Relaxed structures: WReSe4

In WReSe4, every W atom was replaced by Ti, Nb, Mo or Ta. Each began in the structure of WReSe4, and the atoms and the lattice relaxed within its symmetry.

TiReSe4 (P-6m2), held on the lattice of WReSe4, spin-polarized, relaxed in PBE+D3(BJ) (GPAW):
{"group": "P-6m2", "cell": {"a": 3.258, "c": 12.713}, "sites": [["Re", "1c", "1/3", "2/3", 0], ["Se", "2h", "1/3", "2/3", 0.3684], ["Se", "2i", "2/3", "1/3", 0.1324], ["Ti", "1f", "2/3", "1/3", 0.5]]}
